Relaxed structures: SnGe3O8

In SnGe3O8, every Sn atom was replaced by Ti, Zr or Hf. Each began in the structure of SnGe3O8, and the atoms and the lattice relaxed within its symmetry.

TiGe3O8 (Pmmm), relaxed in PBE (VASP):
{"group": "Pmmm", "cell": {"a": 2.913, "b": 6.418, "c": 6.432}, "sites": [["Ge", "1a", 0, 0, 0], ["Ge", "1f", 0.5, 0.5, 0], ["Ge", "1g", 0, 0.5, 0.5], ["O", "2m", 0, 0.3077, 0], ["O", "2n", 0, 0.1987, 0.5], ["O", "2s", 0.5, 0, 0.1899], ["O", "2t", 0.5, 0.5, 0.3069], ["Ti", "1d", 0.5, 0, 0.5]]}

ZrGe3O8 (Pmmm), relaxed in PBE (VASP):
{"group": "Pmmm", "cell": {"a": 2.999, "b": 6.511, "c": 6.577}, "sites": [["Ge", "1a", 0, 0, 0], ["Ge", "1f", 0.5, 0.5, 0], ["Ge", "1g", 0, 0.5, 0.5], ["O", "2m", 0, 0.3086, 0], ["O", "2n", 0, 0.2116, 0.5], ["O", "2s", 0.5, 0, 0.1818], ["O", "2t", 0.5, 0.5, 0.3069], ["Zr", "1d", 0.5, 0, 0.5]]}

HfGe3O8 (Pmmm), relaxed in PBE (VASP):
{"group": "Pmmm", "cell": {"a": 2.993, "b": 6.484, "c": 6.546}, "sites": [["Ge", "1a", 0, 0, 0], ["Ge", "1f", 0.5, 0.5, 0], ["Ge", "1g", 0, 0.5, 0.5], ["Hf", "1d", 0.5, 0, 0.5], ["O", "2m", 0, 0.3082, 0], ["O", "2n", 0, 0.2098, 0.5], ["O", "2s", 0.5, 0, 0.1832], ["O", "2t", 0.5, 0.5, 0.3067]]}

TiGe3O8 (Pmmm), held on the lattice of SnGe3O8, relaxed in PBE (VASP):
{"group": "Pmmm", "cell": {"a": 2.997, "b": 6.458, "c": 6.508}, "sites": [["Ge", "1a", 0, 0, 0], ["Ge", "1f", 0.5, 0.5, 0], ["Ge", "1g", 0, 0.5, 0.5], ["O", "2m", 0, 0.3087, 0], ["O", "2n", 0, 0.1968, 0.5], ["O", "2s", 0.5, 0, 0.1891], ["O", "2t", 0.5, 0.5, 0.3081], ["Ti", "1d", 0.5, 0, 0.5]]}
